Relaxed structures: PbSe3

One point defect at a time was put into PbSe3: Se vacancy (2-fold site); Pb vacancy. The perfect cell has 32 atoms. Its lattice was held, and the atoms relaxed.

PbSe3 (Pnma), relaxed in r2SCAN+rVV10 (our DFT code):
{"group": "Pnma", "cell": {"a": 8.455, "b": 7.601, "c": 7.091}, "sites": [["Pb", "4c", 0.1228, 0.75, 0.0966], ["Se", "4c", 0.048, 0.75, 0.565], ["Se", "8d", 0.1362, 0.5068, 0.7508]]}

PbSe3 (Pnma), relaxed in LDA (CP2K):
{"group": "Pnma", "cell": {"a": 8.338, "b": 7.403, "c": 6.877}, "sites": [["Pb", "4c", 0.116, 0.75, 0.0847], ["Se", "4c", 0.0273, 0.75, 0.5329], ["Se", "8d", 0.1326, 0.0004, 0.7326]]}

A neutral Se vacancy (2-fold site) in PbSe3 (Pnma), 32-atom cell, relaxed in r2SCAN (our DFT code):
31
Lattice="0 7.5471 -7.0964 0 -7.5471 -7.0964 -8.8988 0 -7.0964" pbc="T T T"
Se -7.748 -0.067 -19.592
Se -8.56 -1.887 -18.314
Se -5.693 0.024 -16.08
Pb -7.825 -1.887 -14.989
Pb -7.763 5.66 -15.021
Se -4.866 1.821 -14.802
Pb -1.213 1.712 -13.205
Se -3.337 -3.776 -12.477
Se -7.704 -3.72 -12.482
Se -7.704 -0.054 -12.482
Se -3.337 0.003 -12.477
Se -7.748 3.841 -12.496
Se -3.264 3.843 -12.216
Pb -5.437 -5.434 -11.464
Pb -5.437 1.66 -11.464
Se -8.508 -1.887 -11.244
Pb -3.155 -1.887 -10.323
Se -0.333 1.85 -9.943
Pb -3.39 5.66 -9.755
Se -5.693 3.75 -8.984
Se -5.544 -3.781 -8.921
Se -5.544 0.007 -8.921
Se -1.219 -3.792 -8.775
Se -1.219 0.018 -8.775
Se -1.188 3.701 -8.727
Se -4.866 1.952 -7.706
Se -3.882 -1.887 -6.472
Pb -1.213 2.062 -6.108
Se -3.264 -0.069 -5.12
Se -0.333 1.924 -2.846
Se -1.188 0.073 -1.631

A neutral Se vacancy (2-fold site) in PbSe3 (Pnma), 32-atom cell, relaxed in PBEsol (our DFT code):
31
Lattice="0 7.4434 -6.9507 0 -7.4434 -6.9507 -8.6156 0 -6.9507" pbc="T T T"
Se -7.533 -0.026 -19.063
Se -8.381 -1.861 -17.743
Se -5.379 -0.006 -15.629
Pb -7.507 -1.861 -14.584
Pb -7.431 5.583 -14.615
Se -4.521 1.72 -14.197
Pb -1.179 1.743 -13.102
Se -3.328 -3.755 -12.337
Se -3.328 0.033 -12.337
Se -3.298 3.72 -12.199
Se -7.553 -3.694 -12.107
Se -7.553 -0.027 -12.107
Se -7.533 3.748 -12.112
Pb -5.342 -5.46 -11.028
Pb -5.342 1.739 -11.028
Se -8.374 -1.861 -10.803
Pb -3.182 -1.861 -10.069
Se -0.256 1.829 -9.99
Pb -3.228 5.583 -9.795
Se -1.103 -3.706 -8.73
Se -1.103 -0.016 -8.73
Se -5.379 3.727 -8.678
Se -1.077 3.702 -8.701
Se -5.252 -3.681 -8.604
Se -5.252 -0.041 -8.604
Se -4.521 2.002 -7.247
Se -4.032 -1.861 -6.635
Pb -1.179 1.978 -6.151
Se -3.298 0.001 -5.248
Se -0.256 1.892 -3.039
Se -1.077 0.02 -1.75

A neutral Se vacancy (2-fold site) in PbSe3 (Pnma), 32-atom cell, relaxed in r2SCAN+rVV10 (our DFT code):
31
Lattice="0 7.6012 -7.0913 0 -7.6012 -7.0913 -8.4553 0 -7.0913" pbc="T T T"
Se -7.295 -0.084 -19.54
Se -8.109 -1.9 -18.248
Se -5.441 0.051 -16.022
Pb -7.375 5.701 -14.96
Pb -7.475 -1.9 -14.915
Se -4.64 1.834 -14.691
Pb -1.125 1.737 -13.27
Se -3.198 -3.77 -12.573
Se -3.198 -0.03 -12.573
Se -7.311 -3.724 -12.428
Se -7.311 -0.077 -12.428
Se -7.295 3.885 -12.449
Se -3.084 3.882 -12.277
Pb -5.162 -5.485 -11.346
Pb -5.162 1.685 -11.346
Se -8.097 -1.9 -11.156
Pb -2.979 -1.9 -10.411
Se -0.316 1.864 -9.998
Pb -3.245 5.701 -9.839
Se -5.239 -3.797 -8.859
Se -5.239 -0.004 -8.859
Se -5.441 3.75 -8.931
Se -1.213 -3.857 -8.787
Se -1.213 0.057 -8.787
Se -1.156 3.712 -8.76
Se -4.64 1.966 -7.6
Se -3.647 -1.9 -6.582
Pb -1.125 2.063 -6.179
Se -3.084 -0.082 -5.186
Se -0.316 1.936 -2.906
Se -1.156 0.089 -1.668

A neutral Se vacancy (2-fold site) in PbSe3 (Pnma), 32-atom cell, relaxed in LDA (CP2K):
31
Lattice="0 7.403 -6.8775 0 -7.403 -6.8775 -8.3382 0 -6.8775" pbc="T T T"
Se -7.227 -0.033 -18.859
Se -8.1 -1.851 -17.515
Se -5.291 0.019 -15.498
Pb -7.308 -1.851 -14.404
Pb -7.267 5.552 -14.444
Se -4.414 1.736 -14.056
Pb -1.098 1.715 -12.928
Se -3.187 -3.663 -12.27
Se -3.187 -0.039 -12.27
Se -3.129 3.714 -12.053
Se -7.259 -3.667 -11.977
Se -7.259 -0.034 -11.977
Se -7.227 3.734 -11.982
Pb -5.095 -5.404 -10.934
Pb -5.095 1.702 -10.934
Se -8.111 -1.851 -10.654
Pb -3.053 -1.851 -10.008
Se -0.235 1.827 -9.882
Pb -3.208 5.552 -9.681
Se -1.119 -3.701 -8.61
Se -1.119 0 -8.61
Se -5.291 3.683 -8.621
Se -1.105 3.679 -8.582
Se -5.121 -3.647 -8.515
Se -5.121 -0.054 -8.515
Se -4.414 1.966 -7.178
Se -3.861 -1.851 -6.622
Pb -1.098 1.986 -6.05
Se -3.129 -0.012 -5.175
Se -0.235 1.874 -3.005
Se -1.105 0.022 -1.705

A neutral Pb vacancy in PbSe3 (Pnma), 32-atom cell, relaxed in r2SCAN (our DFT code):
31
Lattice="0 7.5471 -7.0964 0 -7.5471 -7.0964 -8.8988 0 -7.0964" pbc="T T T"
Se -7.704 -0.039 -19.586
Se -8.646 -1.887 -18.44
Se -5.689 0.035 -16.086
Pb -8.024 -1.887 -15.216
Se -4.956 1.849 -14.76
Se -4.007 -1.887 -13.453
Se -7.707 -3.717 -12.595
Se -7.707 -0.057 -12.595
Se -7.704 3.813 -12.49
Se -3.269 3.815 -12.265
Se -3.23 -3.735 -12.24
Se -3.23 -0.039 -12.24
Pb -5.565 -5.511 -11.423
Pb -5.565 1.738 -11.423
Se -8.445 -1.887 -11.295
Se -0.359 1.898 -9.975
Pb -3.321 5.66 -9.78
Se -5.689 3.738 -8.99
Se -5.464 -3.787 -8.936
Se -5.464 0.014 -8.936
Se -1.349 -3.88 -8.811
Se -1.349 0.107 -8.811
Se -1.111 3.793 -8.757
Pb -7.62 -1.887 -7.899
Se -4.956 1.925 -7.663
Se -3.844 -1.887 -6.548
Pb -1.169 -5.644 -6.294
Pb -1.169 1.87 -6.294
Se -3.269 -0.041 -5.168
Se -0.359 1.876 -2.879
Se -1.111 -0.019 -1.661

A neutral Pb vacancy in PbSe3 (Pnma), 32-atom cell, relaxed in PBEsol (our DFT code):
31
Lattice="0 7.4434 -6.9507 0 -7.4434 -6.9507 -8.6156 0 -6.9507" pbc="T T T"
Se -7.585 -0.007 -19.065
Se -8.527 -1.861 -17.802
Se -5.353 0.023 -15.552
Pb -7.661 -1.861 -14.764
Pb -7.335 5.583 -14.593
Se -4.563 1.853 -14.135
Se -4.029 -1.861 -13.438
Se -7.553 -3.687 -12.228
Se -3.255 -3.727 -12.165
Se -7.553 -0.035 -12.228
Se -3.255 0.005 -12.165
Se -3.312 3.708 -12.181
Se -7.585 3.729 -12.115
Pb -5.474 -5.519 -10.995
Pb -5.474 1.797 -10.995
Se -8.336 -1.861 -10.861
Se -0.219 1.844 -10.035
Pb -3.171 5.583 -9.74
Se -1.209 -3.749 -8.841
Se -1.209 0.027 -8.841
Se -0.977 3.75 -8.726
Se -5.13 -3.668 -8.576
Se -5.13 -0.054 -8.576
Se -5.353 3.698 -8.601
Se -4.563 1.869 -7.184
Se -3.992 -1.861 -6.722
Pb -1.16 -5.55 -6.305
Pb -1.16 1.828 -6.305
Se -3.312 0.014 -5.23
Se -0.219 1.878 -3.084
Se -0.977 -0.028 -1.775

A neutral Pb vacancy in PbSe3 (Pnma), 32-atom cell, relaxed in r2SCAN+rVV10 (our DFT code):
31
Lattice="0 7.6012 -7.0913 0 -7.6012 -7.0913 -8.4553 0 -7.0913" pbc="T T T"
Se -7.296 -0.057 -19.535
Se -8.241 -1.9 -18.37
Se -5.415 0.053 -16.026
Pb -7.663 -1.9 -15.156
Se -4.716 1.863 -14.664
Se -3.825 -1.9 -13.495
Se -7.309 -3.719 -12.574
Se -7.309 -0.081 -12.574
Se -7.296 3.858 -12.444
Se -3.106 3.848 -12.305
Se -3.045 -3.726 -12.241
Se -3.045 -0.074 -12.241
Pb -5.287 -5.56 -11.334
Pb -5.287 1.76 -11.334
Se -8.027 -1.9 -11.237
Se -0.34 1.913 -10.041
Pb -3.164 5.701 -9.865
Se -1.341 -3.926 -8.875
Se -5.137 -3.818 -8.878
Se -5.137 0.017 -8.878
Se -1.341 0.125 -8.875
Se -5.415 3.747 -8.935
Se -1.063 3.81 -8.793
Pb -7.217 -1.9 -7.825
Se -4.716 1.938 -7.572
Se -3.661 -1.9 -6.615
Pb -1.108 -5.698 -6.367
Pb -1.108 1.897 -6.367
Se -3.106 -0.048 -5.214
Se -0.34 1.888 -2.95
Se -1.063 -0.009 -1.702

A neutral Pb vacancy in PbSe3 (Pnma), 32-atom cell, relaxed in LDA (CP2K):
31
Lattice="0 7.403 -6.8775 0 -7.403 -6.8775 -8.3382 0 -6.8775" pbc="T T T"
Se -7.306 -0.02 -18.865
Se -8.312 -1.851 -17.584
Se -5.231 0.017 -15.374
Pb -7.491 -1.851 -14.613
Pb -7.125 5.552 -14.457
Se -4.406 1.848 -13.932
Se -3.908 -1.851 -13.328
Se -7.255 -3.66 -12.103
Se -7.255 -0.042 -12.103
Se -3.153 3.677 -12.059
Se -3.114 -3.717 -12.04
Se -3.114 0.015 -12.04
Se -7.306 3.721 -11.987
Pb -5.282 -5.516 -10.84
Pb -5.282 1.814 -10.84
Se -8.08 -1.851 -10.727
Se -0.213 1.826 -9.957
Pb -3.124 5.552 -9.637
Se -1.256 -3.721 -8.768
Se -1.256 0.019 -8.768
Se -0.987 3.727 -8.631
Se -4.964 -3.631 -8.493
Se -4.964 -0.07 -8.493
Se -5.231 3.684 -8.496
Se -4.406 1.853 -7.054
Se -3.799 -1.851 -6.722
Pb -1.06 -5.519 -6.242
Pb -1.06 1.817 -6.242
Se -3.153 0.024 -5.182
Se -0.213 1.876 -3.079
Se -0.987 -0.025 -1.754
